Relaxed structures: Ba2CoSi2O7

The amount of Sr in Ba2CoSi2O7 was varied, by putting it in place of one Ba atom in cells of 48 and 24 atoms. In each cell the atoms and the lattice relaxed.

Ba2CoSi2O7 (P-421m), spin-polarized, relaxed in HSE06:
{"group": "P-42_1m", "cell": {"a": 8.234, "c": 5.419}, "sites": [["Ba", "4e", 0.166, 0.666, 0.4905], ["Co", "2a", 0, 0, 0], ["O", "2c", 0, 0.5, 0.8611], ["O", "4e", 0.1394, 0.3606, 0.2529], ["O", "8f", 0.0783, 0.196, 0.8227], ["Si", "4e", 0.1362, 0.3638, 0.9575]]}

Sr substituting for Ba in Ba2CoSi2O7 (P-421m), 12.5% Sr, spin-polarized, relaxed in HSE06:
48
Lattice="-8.2192 -0.0208 5.3955 -0.0337 -8.2063 5.3759 0.0208 8.2192 5.3955" pbc="T T T"
Ba -1.356 2.741 2.734
O -1.161 -2.959 3.995
O -1.621 0.644 4.42
O -3.485 2.505 4.389
O -4.15 0.03 4.577
Si -5.247 -1.107 5.126
Si -3.013 1.127 5.126
Co -4.138 -4.109 5.403
Co -8.214 -0.028 5.396
Co -0.011 0.018 5.403
Co -4.092 4.094 5.396
Si -1.134 -2.986 5.595
Si -1.087 5.207 5.629
O -2.509 -3.463 6.336
O -0.657 -1.611 6.336
O -7.564 1.581 6.356
O -5.701 3.444 6.356
O -2.473 4.731 6.35
O -0.61 6.593 6.35
O -5.264 -1.139 6.727
O -2.981 1.144 6.727
O -3.084 -7.036 6.775
Ba -2.758 -1.362 8.035
Ba -5.473 1.353 8.036
Ba -2.741 6.861 8.019
Ba -6.848 -2.763 8.143
Ba -1.357 2.728 8.143
Ba -6.84 5.455 8.129
O -7.029 -5.331 9.384
O -1.145 -2.975 9.404
O -7.043 2.923 9.462
O -6.636 -0.636 9.811
O -3.484 2.516 9.811
O -4.744 5.72 9.815
O -6.604 7.585 9.784
O -4.778 -2.48 9.867
O -1.64 0.658 9.867
O -4.132 0.012 10.027
Si -5.263 -1.086 10.569
Si -3.034 1.143 10.569
Si -7.098 -5.262 10.983
Si -7.06 2.94 11.062
O -8.226 -4.134 11.479
O -8.188 4.068 11.564
O -7.525 1.56 11.805
O -5.68 3.405 11.805
O -5.303 -1.057 12.17
Sr -5.488 1.368 13.422

Sr substituting for Ba in Ba2CoSi2O7 (P-421m), 12.5% Sr, spin-polarized, relaxed in PBEsol:
48
Lattice="-8.1654 -0.026 5.3506 -0.0347 -8.1568 5.3375 0.026 8.1654 5.3506" pbc="T T T"
Ba -1.338 2.723 2.706
O -1.146 -2.95 3.928
O -1.596 0.628 4.374
O -3.446 2.515 4.354
O -4.139 0.044 4.531
Si -5.221 -1.11 5.1
Si -2.986 1.125 5.1
Co -4.112 -4.08 5.36
Co -8.164 -0.036 5.356
Co -0.016 0.016 5.36
Co -4.06 4.069 5.356
Si -1.132 -2.963 5.536
Si -1.082 5.178 5.571
O -2.512 -3.441 6.292
O -0.654 -1.584 6.292
O -7.508 1.543 6.306
O -5.639 3.412 6.306
O -2.472 4.701 6.307
O -0.605 6.568 6.307
O -5.22 -1.138 6.709
O -2.958 1.124 6.709
O -3.079 -6.993 6.763
Ba -2.74 -1.356 7.98
Ba -5.43 1.334 7.972
Ba -2.721 6.817 7.959
Ba -6.802 -2.759 8.077
Ba -1.337 2.706 8.077
Ba -6.793 5.408 8.056
O -6.982 -5.305 9.271
O -1.131 -2.965 9.298
O -7.001 2.905 9.343
O -6.614 -0.637 9.727
O -3.458 2.518 9.727
O -4.697 5.665 9.725
O -6.584 7.516 9.704
O -4.752 -2.488 9.792
O -1.608 0.656 9.792
O -4.103 0.007 9.943
Si -5.238 -1.088 10.504
Si -3.007 1.143 10.504
Si -7.04 -5.247 10.879
Si -7.001 2.906 10.952
O -8.169 -4.118 11.395
O -8.128 4.033 11.478
O -7.465 1.519 11.708
O -5.615 3.369 11.708
O -5.268 -1.043 12.114
Sr -5.441 1.345 13.309

Sr substituting for Ba in Ba2CoSi2O7 (P-421m), 12.5% Sr, spin-polarized, relaxed in r2SCAN:
48
Lattice="-8.2139 -0.0236 5.3872 -0.0377 -8.1999 5.3659 0.0236 8.2139 5.3872" pbc="T T T"
Ba -1.347 2.741 2.725
O -1.161 -2.957 3.97
O -1.619 0.641 4.417
O -3.486 2.506 4.386
O -4.15 0.031 4.58
Si -5.246 -1.108 5.126
Si -3.011 1.128 5.126
Co -4.139 -4.105 5.395
Co -8.208 -0.032 5.39
Co -0.014 0.02 5.395
Co -4.086 4.089 5.39
Si -1.137 -2.982 5.57
Si -1.083 5.202 5.609
O -2.512 -3.461 6.316
O -0.658 -1.607 6.316
O -7.559 1.575 6.337
O -5.694 3.44 6.337
O -2.469 4.723 6.332
O -0.604 6.588 6.332
O -5.261 -1.14 6.729
O -2.978 1.143 6.729
O -3.099 -7.025 6.783
Ba -2.761 -1.358 8.026
Ba -5.464 1.346 8.023
Ba -2.74 6.859 8.004
Ba -6.845 -2.77 8.131
Ba -1.348 2.726 8.131
Ba -6.836 5.442 8.112
O -7.023 -5.333 9.35
O -1.144 -2.975 9.372
O -7.037 2.918 9.433
O -6.638 -0.633 9.801
O -3.486 2.519 9.801
O -4.736 5.714 9.804
O -6.601 7.582 9.773
O -4.777 -2.478 9.869
O -1.641 0.658 9.869
O -4.132 0.013 10.026
Si -5.266 -1.082 10.567
Si -3.036 1.147 10.567
Si -7.093 -5.263 10.95
Si -7.05 2.931 11.034
O -8.222 -4.134 11.442
O -8.178 4.059 11.534
O -7.516 1.55 11.781
O -5.669 3.397 11.781
O -5.308 -1.043 12.17
Sr -5.477 1.358 13.402

Sr substituting for Ba in Ba2CoSi2O7 (P-421m), 25% Sr, spin-polarized, relaxed in HSE06:
24
Lattice="-0.0137 0.0137 5.3472 -0.054 -8.192 -0.0209 8.192 0.054 -0.0209" pbc="T T T"
Co -0.052 -8.188 -0.002
Co 4.065 -4.071 -0.002
Si 1.145 -5.267 0.241
Si 7.08 -2.957 0.19
O 0.012 -4.135 0.717
O 5.7 -3.432 0.922
O 7.555 -1.577 0.922
O 0.658 -6.63 1.003
O 2.507 -4.781 1.003
O 5.079 -6.98 1.328
O 2.911 -1.01 1.349
Sr 2.68 -6.803 2.603
Ba 5.429 -1.306 2.592
Ba 6.799 -5.426 2.686
Ba 1.357 -2.73 2.707
O 7.042 -2.919 3.938
O 1.19 -5.313 3.99
O 4.646 -5.625 4.31
O 1.556 -0.577 4.331
O 6.494 -7.486 4.399
O 3.417 -2.425 4.42
O 3.975 -8.098 4.502
Si 5.09 -6.995 5.074
Si 2.926 -1.021 5.095

Sr substituting for Ba in Ba2CoSi2O7 (P-421m), 25% Sr, spin-polarized, relaxed in PBEsol:
24
Lattice="-0.0105 0.0105 5.306 -0.0616 -8.1403 -0.016 8.1403 0.0616 -0.016" pbc="T T T"
Co 8.07 -8.075 -0.009
Co 4.036 -4.031 0.007
Si 1.144 -5.245 0.222
Si 7.027 -2.926 0.181
O 0.011 -4.112 0.722
O 5.642 -3.402 0.928
O 7.503 -1.541 0.928
O 0.659 -6.613 0.998
O 2.512 -4.76 0.998
O 5.034 -6.934 1.363
O 2.895 -0.994 1.379
Sr 2.665 -6.766 2.582
Ba 5.393 -1.292 2.585
Ba 6.761 -5.39 2.669
Ba 1.351 -2.722 2.685
O 1.177 -5.278 3.92
O 7.005 -2.904 3.879
O 4.62 -5.559 4.28
O 1.519 -0.581 4.296
O 6.459 -7.442 4.369
O 3.403 -2.42 4.385
O 3.929 -8.03 4.467
Si 5.055 -6.937 5.059
Si 2.897 -1.016 5.075

Sr substituting for Ba in Ba2CoSi2O7 (P-421m), 25% Sr, spin-polarized, relaxed in r2SCAN:
24
Lattice="-0.0147 0.0147 5.335 -0.0603 -8.1861 -0.0223 8.1861 0.0603 -0.0223" pbc="T T T"
Co -0.06 -8.182 -0.001
Co 4.059 -4.063 -0.001
Si 1.146 -5.269 0.227
Si 7.073 -2.95 0.175
O 0.012 -4.135 0.701
O 5.693 -3.427 0.908
O 7.551 -1.57 0.908
O 0.658 -6.631 0.993
O 2.508 -4.782 0.993
O 5.057 -6.964 1.34
O 2.901 -0.995 1.363
Sr 2.68 -6.803 2.596
Ba 5.42 -1.297 2.586
Ba 6.798 -5.419 2.676
Ba 1.356 -2.735 2.698
O 7.037 -2.914 3.909
O 1.188 -5.311 3.963
O 4.63 -5.611 4.3
O 1.548 -0.568 4.322
O 6.48 -7.476 4.401
O 3.414 -2.417 4.423
O 3.961 -8.084 4.501
Si 5.074 -6.979 5.072
Si 2.917 -1.012 5.095
